Relaxed structures: LiAlO2

One point defect at a time was put into LiAlO2: O vacancy; Al vacancy; Al interstitial. The perfect cell has 32 atoms. Its lattice was held, and the atoms relaxed.

A neutral Al interstitial in LiAlO2 (P41212), 32-atom cell, spin-polarized, relaxed in PBEsol (VASP):
33
Lattice="-5.1732 5.1732 0 -5.1732 -5.1732 0 5.1732 0 6.2647" pbc="T T T"
Li -1.097 -0.7 0.014
Li -6.963 -0.34 0.046
Al -9.401 0.827 0.038
O -4.36 4.189 0.019
Al -4.309 1.148 0.114
O -4.273 -0.614 0.203
O -6.116 1.473 0.163
Li -5.581 -1.99 0.301
O -8.37 0.54 1.491
O -3.702 1.929 1.546
Al -3.372 -1.316 1.618
Al -3.572 3.739 1.611
O -6.878 -1.53 1.66
O -1.878 -0.36 1.73
Li -1.778 1.538 1.723
Al -7.1 1.788 1.75
O -4.373 -0.935 3.05
O 0.717 -1.1 3.123
Al -6.116 -0.866 3.112
Al -0.997 -0.68 3.246
O -6.301 0.942 3.225
Li -4.195 1.103 3.19
Li 1.017 0.939 3.253
O -0.84 1.088 3.602
O -1.676 3.682 4.589
Al -1.699 -3.294 4.678
Li -3.676 -1.605 4.662
O -1.579 -1.5 4.758
Li 1.533 -1.407 4.793
Al -1.684 1.946 4.839
O -3.357 1.44 4.9
O 1.75 1.599 4.912
O -0.738 -3.818 6.076
